Relaxed structures: Zr2TiVTe8

In Zr2TiVTe8, a fraction x of the Zr atoms was replaced by Hf. Every composition used one cell of 12 atoms with 2 of these sites, and the atoms and the lattice relaxed.

Zr2TiVTe8 (C2/m), spin-polarized, relaxed in r2SCAN+D3(BJ) (VASP):
{"group": "C2/m", "cell": {"a": 27.085, "b": 3.855, "c": 6.737, "beta": 104.38}, "sites": [["Te", "4i", 0.0617, 0, 0.7258], ["Te", "4i", 0.0625, 0.5, 0.2295], ["Te", "4i", 0.1806, 0.5, 0.0124], ["Te", "4i", 0.1807, 0, 0.5136], ["Ti", "2a", 0, 0, 0], ["V", "2d", 0, 0.5, 0.5], ["Zr", "4i", 0.2498, 0, 0.2499]]}

Zr2TiVTe8 (C2/m), spin-polarized, relaxed in rev-vdW-DF2 (VASP):
{"group": "C2/m", "cell": {"a": 27.003, "b": 3.814, "c": 6.639, "beta": 104.13}, "sites": [["Te", "4i", 0.0627, 0, 0.7247], ["Te", "4i", 0.0637, 0.5, 0.2327], ["Te", "4i", 0.1787, 0.5, 0.0109], ["Te", "4i", 0.1791, 0, 0.5125], ["Ti", "2a", 0, 0, 0], ["V", "2d", 0, 0.5, 0.5], ["Zr", "4i", 0.2498, 0, 0.2497]]}

HfZrTiVTe8 (Cm), spin-polarized, relaxed in rev-vdW-DF2 (VASP):
{"group": "Cm", "cell": {"a": 27.022, "b": 3.814, "c": 6.638, "beta": 104.11}, "sites": [["Hf", "2a", 0.2498, 0, 0.2498], ["Te", "2a", 0.0627, 0, 0.7245], ["Te", "2a", 0.0636, 0.5, 0.2326], ["Te", "2a", 0.1796, 0, 0.511], ["Te", "2a", 0.1797, 0.5, 0.0141], ["Te", "2a", 0.32, 0.5, 0.4846], ["Te", "2a", 0.3208, 0, 0.9906], ["Te", "2a", 0.4362, 0, 0.7674], ["Te", "2a", 0.4374, 0.5, 0.2752], ["Ti", "2a", 0, 0, 0.9995], ["V", "2a", 0.5, 0, 0.5003], ["Zr", "2a", 0.2502, 0.5, 0.7505]]}

Hf2TiVTe8 (C2/m), spin-polarized, relaxed in rev-vdW-DF2 (VASP):
{"group": "C2/m", "cell": {"a": 27.043, "b": 3.815, "c": 6.637, "beta": 104.09}, "sites": [["Hf", "4i", 0.2498, 0, 0.2497], ["Te", "4i", 0.0627, 0, 0.7246], ["Te", "4i", 0.0637, 0.5, 0.2325], ["Te", "4i", 0.1801, 0.5, 0.0126], ["Te", "4i", 0.1805, 0, 0.514], ["Ti", "2a", 0, 0, 0], ["V", "2d", 0, 0.5, 0.5]]}
